Relaxed structures: Pt2SSe3

In Pt2SSe3, one Pt atom in 8 (next to 2 S and 4 Se) was replaced by Cr or Ga. All runs used one cell of 24 atoms, in which the atoms and the lattice relaxed.

Pt2SSe3 (Pm), relaxed in rev-vdW-DF2 (VASP):
{"group": "Pm", "cell": {"a": 4.968, "b": 3.731, "c": 6.468, "beta": 90.13}, "sites": [["Pt", "1a", 0.9976, 0, 0.5044], ["Pt", "1b", 0.9932, 0.5, 0.9957], ["S", "1a", 0.7599, 0, 0.8307], ["Se", "1a", 0.2507, 0, 0.1672], ["Se", "1b", 0.2682, 0.5, 0.667], ["Se", "1b", 0.7304, 0.5, 0.3349]]}

Cr substituting for Pt (next to 2 S and 4 Se) in Pt2SSe3 (Pm), 1 in 8, spin-polarized, relaxed in rev-vdW-DF2 (VASP):
24
Lattice="-4.9913 0 6.4079 5.0378 0 6.4447 -5.0145 7.4258 -0.0184" pbc="T T T"
Se -3.674 5.573 2.119
Pt -0.007 0.005 3.168
Se -1.331 1.856 4.27
Se -6.335 5.559 4.255
Se -1.321 5.58 4.273
Se 1.278 0 5.335
Se 1.278 3.713 5.335
Se -3.729 0.03 5.354
Se -3.729 3.683 5.354
Pt -0.003 1.856 6.449
Pt -5.022 5.563 6.431
Pt -0.007 5.575 6.449
Cr -5.07 1.856 6.477
S -1.17 0.004 7.515
S 3.82 0.001 7.518
S -6.209 3.712 7.481
S -1.17 3.709 7.515
Se -3.639 1.856 8.51
Se -3.651 5.566 8.545
Se 1.376 1.856 8.568
Pt 0.031 0.008 9.625
Pt -4.999 3.708 9.576
Pt 0.031 3.705 9.625
Se -1.296 1.856 10.749

Ga substituting for Pt (next to 2 S and 4 Se) in Pt2SSe3 (Pm), 1 in 8, relaxed in rev-vdW-DF2 (VASP):
24
Lattice="-5.0014 0 6.4231 5.0454 0 6.4589 -5.0234 7.4605 -0.0179" pbc="T T T"
Se -3.687 5.607 2.132
Pt -0.024 0.002 3.185
Pt -0.024 3.728 3.185
Se -1.352 1.865 4.294
Se -6.34 5.577 4.264
Se -1.316 5.614 4.282
Se 1.271 0.008 5.348
Se 1.271 3.722 5.348
Se -3.697 3.781 5.328
Se -8.72 7.41 5.31
Pt -5.028 5.599 6.449
Ga -5.104 1.865 6.476
Pt -0.004 1.865 6.466
Pt -0.004 5.592 6.467
S -1.165 0.011 7.538
S -1.165 3.719 7.538
S -6.251 3.808 7.536
S -1.228 7.383 7.553
Se -3.677 1.865 8.583
Se 1.4 1.865 8.573
Se -3.665 5.584 8.573
Pt 0.049 0.007 9.64
Pt 0.049 3.724 9.64
Se -1.295 1.865 10.697
